Relaxed structures: WMoCuAl5

One point defect at a time was put into WMoCuAl5: Cu vacancy; Mo-on-Cu antisite. The perfect cell has 32 atoms. Its lattice was held, and the atoms relaxed.

A neutral Cu vacancy in WMoCuAl5 (P4/mmm), 32-atom cell, relaxed in PBE (Quantum ESPRESSO):
{"group": "I4/mmm", "cell": {"a": 7.549, "c": 16.573}, "sites": [["Al", "8f", 0.25, 0.25, 0.25], ["Al", "16n", 0, 0.2479, 0.1182], ["Al", "16n", 0, 0.2506, 0.3809], ["Cu", "2b", 0, 0, 0.5], ["Cu", "4c", 0, 0.5, 0], ["Mo", "4d", 0, 0.5, 0.25], ["Mo", "4e", 0, 0, 0.2496], ["W", "8h", 0.2487, 0.2487, 0]]}

A neutral Mo-on-Cu antisite in WMoCuAl5 (P4/mmm), 32-atom cell, relaxed in PBE (Quantum ESPRESSO):
{"group": "I4/mmm", "cell": {"a": 7.549, "c": 16.573}, "sites": [["Al", "8f", 0.25, 0.25, 0.25], ["Al", "16n", 0, 0.2492, 0.38], ["Al", "16n", 0, 0.2514, 0.1225], ["Cu", "2b", 0, 0, 0.5], ["Cu", "4c", 0, 0.5, 0], ["Mo", "2a", 0, 0, 0], ["Mo", "4d", 0, 0.5, 0.25], ["Mo", "4e", 0, 0, 0.2514], ["W", "8h", 0.2485, 0.2485, 0]]}
